Relaxed structures: LaCl3

Films of LaCl3 with (0001) faces were cut to different thicknesses. Each has the bulk's composition, and bare surfaces. The in-plane lattice was held at the bulk's, and all atoms relaxed.

The (0001) surface of LaCl3 (P63/m), 4.4 Å film, relaxed in PBE (VASP):
8
Lattice="7.5935 0 0 -3.7967 6.5762 0 0 0 15.19" pbc="T T F"
Cl 1.478 2.564 6.048
Cl -2.315 4.014 6.048
Cl 0.837 6.574 6.048
La 3.797 2.192 7.592
La 0 4.384 7.598
Cl 2.96 0.002 9.142
Cl 6.112 2.562 9.142
Cl 2.318 4.012 9.142

The (0001) surface of LaCl3 (P63/m), 6.6 Å film, relaxed in PBE (VASP):
12
Lattice="7.5935 0 0 -3.7967 6.5762 0 0 0 17.3798" pbc="T T F"
Cl 4.703 0.373 6.336
Cl 1.768 2.316 6.336
Cl 4.918 3.887 6.336
La 0 4.384 6.7
La 3.797 2.192 8.69
Cl -0.823 2.441 8.69
Cl 2.094 4.643 8.69
Cl -1.271 6.069 8.69
La 0 4.384 10.679
Cl 4.703 0.374 11.044
Cl 1.769 2.316 11.044
Cl 4.918 3.886 11.044
